Trigonal VPdS2 from first principles

The starting structure is a calculated one from the Alexandria database (agm002781337).

The geometry is from PBEsol (420 eV cutoff) under symmetry constraints. Values from the hybrid HSE06 follow a separate relaxation.

Computing times, on virtual CPUs of a shared AMD EPYC server
Method | k-points | One run
PBEsol | 13×13×13 | 40 s on 1 CPU
r2SCAN | 13×13×13 | 68 s on 1 CPU
HSE06 | 11×11×11 | 43 s on 8 CPUs
One run is the wall time to compute the 4-atom cell from scratch, at fixed geometry with those k-points, plus any analysis of its bands, orbitals and charges, which differs between methods.

The formation energy's elemental references include the S8 molecule. The plasma energy is the unscreened one, from the bands' slopes on the Fermi surface, which was sampled on a fine grid of its own, and not on the k-mesh. It is not the plasmon's energy, which is shifted by transitions between bands. Among metals that have been measured, Drude fits to optical data mostly come within 10% of such values for simple and noble metals. They are up to about 40% lower for transition metals and their compounds, and lower still for strongly correlated ones. The mean over directions is a root mean square, and can be far from the value in any one direction: here the values in the basal plane and along c differ by a factor of up to 2.3. The resistivity is only the part that phonons cause in a perfect, ordered crystal, by the Boltzmann equation with harmonic phonons and no thermal expansion. In tests, half of 74 compounds measured 1.1 to 2 times r2SCAN's value, or 1.2 to 2.1 times PBEsol's, in part from their defects. A quarter measured more, carbides often several times as much, and a few about a third less than was computed. The mean over directions is the inverse of the mean conductivity, and is near a polycrystal's value. HSE06 tends to make a metal's bands too wide and its moments too large, so a GGA is often nearer to measurement.

The crystal is trigonal (R-3m). Its primitive cell in extended XYZ format, in Å:
4
Lattice="-1.527 2.6449 0 1.527 2.6449 0 -1.527 -0.8816 -7.5106" pbc="T T T"
S 0 1.763 -5.242
S -1.527 2.645 -2.268
V -1.527 0.882 -3.755
Pd 0 0 0

Property | Method and value
Formation energy (eV/atom) | PBEsol gives −0.786, HSE06 gives −0.791
Volume per atom (Å³) | PBEsol gives 15.17, HSE06 gives 15.54
Resistivity from phonons at 300 K (mean over directions), in μΩ cm | PBEsol gives 17.8
Drude plasma energy (mean over directions), in eV | PBEsol gives 3.39

It has no band gap in PBEsol, and the states at the Fermi level are mainly V d and Pd d. It has none in HSE06 either. r2SCAN in a DFT program disagrees on the resistivity from phonons at 300 K (mean over directions), giving 31.8 μΩ cm.

At 0 K, PBEsol finds no imaginary vibration in a supercell of 500 atoms.